Relaxed structures: TiCo4Al5

In TiCo4Al5, one Co atom in 16 (site 2 of 2) was replaced by Ga or Pd. All runs used one cell of 40 atoms, in which the atoms and the lattice relaxed.

TiCo4Al5 (P4/mmm), relaxed in r2SCAN+rVV10:
{"group": "P4/mmm", "cell": {"a": 2.806, "c": 15.393}, "sites": [["Al", "1d", 0.5, 0.5, 0.5], ["Al", "2h", 0.5, 0.5, 0.1301], ["Al", "2h", 0.5, 0.5, 0.3152], ["Co", "2g", 0, 0, 0.2237], ["Co", "2g", 0, 0, 0.4083], ["Ti", "1a", 0, 0, 0]]}

TiCo4Al5 (P4/mmm), relaxed in HSE06:
{"group": "P4/mmm", "cell": {"a": 2.796, "c": 15.429}, "sites": [["Al", "1d", 0.5, 0.5, 0.5], ["Al", "2h", 0.5, 0.5, 0.1308], ["Al", "2h", 0.5, 0.5, 0.3158], ["Co", "2g", 0, 0, 0.2255], ["Co", "2g", 0, 0, 0.409], ["Ti", "1a", 0, 0, 0]]}

Ga substituting for Co (site 2 of 2) in TiCo4Al5 (P4/mmm), 1 in 16, relaxed in r2SCAN (doubtful: two programs disagree under PBEsol):
{"group": "I4mm", "cell": {"a": 5.642, "c": 31.112}, "sites": [["Al", "8c", 0.2415, 0.2415, 0.6552], ["Al", "8c", 0.2427, 0.2427, 0.7523], ["Al", "8c", 0.2483, 0.2483, 0.0638], ["Al", "8c", 0.2485, 0.2485, 0.3436], ["Al", "8c", 0.2497, 0.2497, 0.9351], ["Co", "2a", 0, 0, 0.1112], ["Co", "2a", 0, 0, 0.2966], ["Co", "2a", 0, 0, 0.3895], ["Co", "2a", 0, 0, 0.6087], ["Co", "2a", 0, 0, 0.7044], ["Co", "2a", 0, 0, 0.7985], ["Co", "2a", 0, 0, 0.8887], ["Co", "4b", 0, 0.5, 0.1109], ["Co", "4b", 0, 0.5, 0.2044], ["Co", "4b", 0, 0.5, 0.2968], ["Co", "4b", 0, 0.5, 0.3886], ["Ga", "2a", 0, 0, 0.2034], ["Ti", "2a", 0, 0, 0.4994], ["Ti", "2a", 0, 0, 0.9989], ["Ti", "4b", 0, 0.5, 0.4995]]}

Ga substituting for Co (site 2 of 2) in TiCo4Al5 (P4/mmm), 1 in 16, relaxed in PBEsol (doubtful: two programs disagree under PBEsol):
{"group": "I4mm", "cell": {"a": 5.641, "c": 30.978}, "sites": [["Al", "8c", 0.241, 0.241, 0.6547], ["Al", "8c", 0.2423, 0.2423, 0.7524], ["Al", "8c", 0.2479, 0.2479, 0.0632], ["Al", "8c", 0.2483, 0.2483, 0.344], ["Al", "8c", 0.2497, 0.2497, 0.9356], ["Co", "2a", 0, 0, 0.1109], ["Co", "2a", 0, 0, 0.2967], ["Co", "2a", 0, 0, 0.3902], ["Co", "2a", 0, 0, 0.6077], ["Co", "2a", 0, 0, 0.7042], ["Co", "2a", 0, 0, 0.7991], ["Co", "2a", 0, 0, 0.8894], ["Co", "4b", 0, 0.5, 0.1101], ["Co", "4b", 0, 0.5, 0.2041], ["Co", "4b", 0, 0.5, 0.2971], ["Co", "4b", 0, 0.5, 0.3893], ["Ga", "2a", 0, 0, 0.2032], ["Ti", "2a", 0, 0, 0.4993], ["Ti", "2a", 0, 0, 0.9988], ["Ti", "4b", 0, 0.5, 0.4995]]}

Ga substituting for Co (site 2 of 2) in TiCo4Al5 (P4/mmm), 1 in 16, relaxed in r2SCAN+rVV10:
{"group": "I4mm", "cell": {"a": 5.631, "c": 31.048}, "sites": [["Al", "8c", 0.2416, 0.2416, 0.6552], ["Al", "8c", 0.2428, 0.2428, 0.7523], ["Al", "8c", 0.2483, 0.2483, 0.0638], ["Al", "8c", 0.2485, 0.2485, 0.3436], ["Al", "8c", 0.2497, 0.2497, 0.9352], ["Co", "2a", 0, 0, 0.1112], ["Co", "2a", 0, 0, 0.2966], ["Co", "2a", 0, 0, 0.3895], ["Co", "2a", 0, 0, 0.6087], ["Co", "2a", 0, 0, 0.7044], ["Co", "2a", 0, 0, 0.7985], ["Co", "2a", 0, 0, 0.8888], ["Co", "4b", 0, 0.5, 0.1109], ["Co", "4b", 0, 0.5, 0.2044], ["Co", "4b", 0, 0.5, 0.2968], ["Co", "4b", 0, 0.5, 0.3886], ["Ga", "2a", 0, 0, 0.2034], ["Ti", "2a", 0, 0, 0.4994], ["Ti", "2a", 0, 0, 0.9989], ["Ti", "4b", 0, 0.5, 0.4995]]}

Ga substituting for Co (site 2 of 2) in TiCo4Al5 (P4/mmm), 1 in 16, relaxed in HSE06:
{"group": "I4mm", "cell": {"a": 5.608, "c": 31.195}, "sites": [["Al", "8c", 0.2416, 0.2416, 0.6554], ["Al", "8c", 0.2428, 0.2428, 0.7525], ["Al", "8c", 0.2484, 0.2484, 0.3434], ["Al", "8c", 0.2486, 0.2486, 0.0641], ["Al", "8c", 0.2498, 0.2498, 0.9347], ["Co", "2a", 0, 0, 0.1118], ["Co", "2a", 0, 0, 0.2966], ["Co", "2a", 0, 0, 0.3888], ["Co", "2a", 0, 0, 0.61], ["Co", "2a", 0, 0, 0.705], ["Co", "2a", 0, 0, 0.798], ["Co", "2a", 0, 0, 0.8878], ["Co", "4b", 0, 0.5, 0.112], ["Co", "4b", 0, 0.5, 0.2051], ["Co", "4b", 0, 0.5, 0.2964], ["Co", "4b", 0, 0.5, 0.3876], ["Ga", "2a", 0, 0, 0.2036], ["Ti", "2a", 0, 0, 0.4992], ["Ti", "2a", 0, 0, 0.9985], ["Ti", "4b", 0, 0.5, 0.4991]]}

Pd substituting for Co (site 2 of 2) in TiCo4Al5 (P4/mmm), 1 in 16, relaxed in r2SCAN (doubtful: two programs disagree under PBEsol):
{"group": "I4mm", "cell": {"a": 5.645, "c": 31.011}, "sites": [["Al", "8c", 0.2439, 0.2439, 0.6559], ["Al", "8c", 0.244, 0.244, 0.7517], ["Al", "8c", 0.2488, 0.2488, 0.0641], ["Al", "8c", 0.2493, 0.2493, 0.3433], ["Al", "8c", 0.25, 0.25, 0.935], ["Co", "2a", 0, 0, 0.1113], ["Co", "2a", 0, 0, 0.2966], ["Co", "2a", 0, 0, 0.3888], ["Co", "2a", 0, 0, 0.6098], ["Co", "2a", 0, 0, 0.7042], ["Co", "2a", 0, 0, 0.7977], ["Co", "2a", 0, 0, 0.8886], ["Co", "4b", 0, 0.5, 0.1111], ["Co", "4b", 0, 0.5, 0.2043], ["Co", "4b", 0, 0.5, 0.2966], ["Co", "4b", 0, 0.5, 0.3885], ["Pd", "2a", 0, 0, 0.2041], ["Ti", "2a", 0, 0, 0.4996], ["Ti", "2a", 0, 0, 0.9991], ["Ti", "4b", 0, 0.5, 0.4995]]}

Pd substituting for Co (site 2 of 2) in TiCo4Al5 (P4/mmm), 1 in 16, relaxed in PBEsol (doubtful: two programs disagree under PBEsol):
{"group": "I4mm", "cell": {"a": 5.642, "c": 30.882}, "sites": [["Al", "8c", 0.2436, 0.2436, 0.6554], ["Al", "8c", 0.2438, 0.2438, 0.7518], ["Al", "8c", 0.2485, 0.2485, 0.0635], ["Al", "8c", 0.2492, 0.2492, 0.3437], ["Al", "8c", 0.25, 0.25, 0.4356], ["Co", "2a", 0, 0, 0.1109], ["Co", "2a", 0, 0, 0.2967], ["Co", "2a", 0, 0, 0.3894], ["Co", "2a", 0, 0, 0.6089], ["Co", "2a", 0, 0, 0.7039], ["Co", "2a", 0, 0, 0.7981], ["Co", "2a", 0, 0, 0.8893], ["Co", "4b", 0, 0.5, 0.1104], ["Co", "4b", 0, 0.5, 0.204], ["Co", "4b", 0, 0.5, 0.2969], ["Co", "4b", 0, 0.5, 0.3892], ["Pd", "2a", 0, 0, 0.2039], ["Ti", "2a", 0, 0, 0.4996], ["Ti", "2a", 0, 0, 0.9991], ["Ti", "4b", 0, 0.5, 0.4995]]}

Pd substituting for Co (site 2 of 2) in TiCo4Al5 (P4/mmm), 1 in 16, relaxed in r2SCAN+rVV10:
{"group": "I4mm", "cell": {"a": 5.634, "c": 30.945}, "sites": [["Al", "8c", 0.244, 0.244, 0.6559], ["Al", "8c", 0.2441, 0.2441, 0.7517], ["Al", "8c", 0.2488, 0.2488, 0.0641], ["Al", "8c", 0.2493, 0.2493, 0.3433], ["Al", "8c", 0.25, 0.25, 0.9351], ["Co", "2a", 0, 0, 0.1113], ["Co", "2a", 0, 0, 0.2966], ["Co", "2a", 0, 0, 0.3888], ["Co", "2a", 0, 0, 0.6098], ["Co", "2a", 0, 0, 0.7042], ["Co", "2a", 0, 0, 0.7977], ["Co", "2a", 0, 0, 0.8886], ["Co", "4b", 0, 0.5, 0.1111], ["Co", "4b", 0, 0.5, 0.2043], ["Co", "4b", 0, 0.5, 0.2966], ["Co", "4b", 0, 0.5, 0.3885], ["Pd", "2a", 0, 0, 0.2041], ["Ti", "2a", 0, 0, 0.4997], ["Ti", "2a", 0, 0, 0.9991], ["Ti", "4b", 0, 0.5, 0.4995]]}

Pd substituting for Co (site 2 of 2) in TiCo4Al5 (P4/mmm), 1 in 16, relaxed in HSE06:
{"group": "I4mm", "cell": {"a": 5.609, "c": 31.129}, "sites": [["Al", "8c", 0.2442, 0.2442, 0.7518], ["Al", "8c", 0.2442, 0.2442, 0.6563], ["Al", "8c", 0.2489, 0.2489, 0.0646], ["Al", "8c", 0.2493, 0.2493, 0.3429], ["Al", "8c", 0.25, 0.25, 0.9345], ["Co", "2a", 0, 0, 0.1125], ["Co", "2a", 0, 0, 0.2962], ["Co", "2a", 0, 0, 0.3876], ["Co", "2a", 0, 0, 0.6113], ["Co", "2a", 0, 0, 0.7048], ["Co", "2a", 0, 0, 0.797], ["Co", "2a", 0, 0, 0.8874], ["Co", "4b", 0, 0.5, 0.1123], ["Co", "4b", 0, 0.5, 0.2049], ["Co", "4b", 0, 0.5, 0.2961], ["Co", "4b", 0, 0.5, 0.3873], ["Pd", "2a", 0, 0, 0.2047], ["Ti", "2a", 0, 0, 0.4995], ["Ti", "2a", 0, 0, 0.9987], ["Ti", "4b", 0, 0.5, 0.4994]]}
